Relaxed structures: LuSi2NbO8

In LuSi2NbO8, a fraction x of the Nb atoms was replaced by Ta. Every composition used one cell of 24 atoms with 2 of these sites, and the atoms and the lattice relaxed.

LuSi2NbO8 (I-4m2), relaxed in PBE (Quantum ESPRESSO):
{"group": "I-4m2", "cell": {"a": 6.638, "c": 5.964}, "sites": [["Lu", "2d", 0, 0.5, 0.75], ["Nb", "2a", 0, 0, 0], ["O", "8i", 0, 0.1771, 0.6896], ["O", "8i", 0, 0.3071, 0.0771], ["Si", "2b", 0, 0, 0.5], ["Si", "2c", 0, 0.5, 0.25]]}

LuSi2TaO8 (I-4m2), relaxed in PBE (Quantum ESPRESSO):
{"group": "I-4m2", "cell": {"a": 6.629, "c": 5.961}, "sites": [["Lu", "2d", 0, 0.5, 0.75], ["O", "8i", 0, 0.177, 0.6903], ["O", "8i", 0, 0.3066, 0.0775], ["Si", "2b", 0, 0, 0.5], ["Si", "2c", 0, 0.5, 0.25], ["Ta", "2a", 0, 0, 0]]}
